Relaxed structures: IrIn2

In IrIn2, every Ir atom was replaced by Co, Ni, Cu or Pd. Each began in the structure of IrIn2, and the atoms and the lattice relaxed within its symmetry.

IrIn2 (I4/mcm), relaxed in vdW-DF3-opt2 (Quantum ESPRESSO):
{"group": "I4/mcm", "cell": {"a": 6.452, "c": 5.763}, "sites": [["In", "8h", 0.1707, 0.3293, 0.5], ["Ir", "4a", 0, 0, 0.25]]}

IrIn2 (I4/mcm), relaxed in LDA (SIESTA):
{"group": "I4/mcm", "cell": {"a": 6.4, "c": 5.638}, "sites": [["In", "8h", 0.1677, 0.3323, 0.5], ["Ir", "4a", 0, 0, 0.25]]}

CoIn2 (I4/mcm), relaxed in LDA (SIESTA):
{"group": "I4/mcm", "cell": {"a": 6.171, "c": 5.552}, "sites": [["Co", "4a", 0, 0, 0.25], ["In", "8h", 0.193, 0.307, 0.5]]}

CuIn2 (I4/mcm), relaxed in LDA (SIESTA):
{"group": "I4/mcm", "cell": {"a": 6.574, "c": 5.179}, "sites": [["Cu", "4a", 0, 0, 0.25], ["In", "8h", 0.1606, 0.3394, 0]]}

PdIn2 (I4/mcm), relaxed in vdW-DF3-opt2 (Quantum ESPRESSO):
{"group": "I4/mcm", "cell": {"a": 6.59, "c": 5.682}, "sites": [["In", "8h", 0.1648, 0.3352, 0.5], ["Pd", "4a", 0, 0, 0.25]]}

PdIn2 (I4/mcm), relaxed in LDA (SIESTA):
{"group": "I4/mcm", "cell": {"a": 6.502, "c": 5.537}, "sites": [["In", "8h", 0.1637, 0.3363, 0.5], ["Pd", "4a", 0, 0, 0.25]]}

NiIn2 (I4/mcm), held on the lattice of IrIn2, relaxed in PBEsol (our DFT code):
{"group": "I4/mcm", "cell": {"a": 6.423, "c": 5.712}, "sites": [["In", "8h", 0.1868, 0.3132, 0.5], ["Ni", "4a", 0, 0, 0.25]]}

NiIn2 (I4/mcm), held on the lattice of IrIn2, relaxed in r2SCAN (our DFT code):
{"group": "I4/mcm", "cell": {"a": 6.441, "c": 5.805}, "sites": [["In", "8h", 0.2273, 0.2727, 0.5], ["Ni", "4a", 0, 0, 0.25]]}

NiIn2 (I4/mcm), held on the lattice of IrIn2, relaxed in HSE06 (our DFT code):
{"group": "I4/mcm", "cell": {"a": 6.442, "c": 5.827}, "sites": [["In", "8h", 0.1996, 0.3004, 0.5], ["Ni", "4a", 0, 0, 0.25]]}

NiIn2 (I4/mcm), held on the lattice of IrIn2, relaxed in LDA (SIESTA):
{"group": "I4/mcm", "cell": {"a": 6.401, "c": 5.638}, "sites": [["In", "8h", 0.1848, 0.3152, 0.5], ["Ni", "4a", 0, 0, 0.25]]}
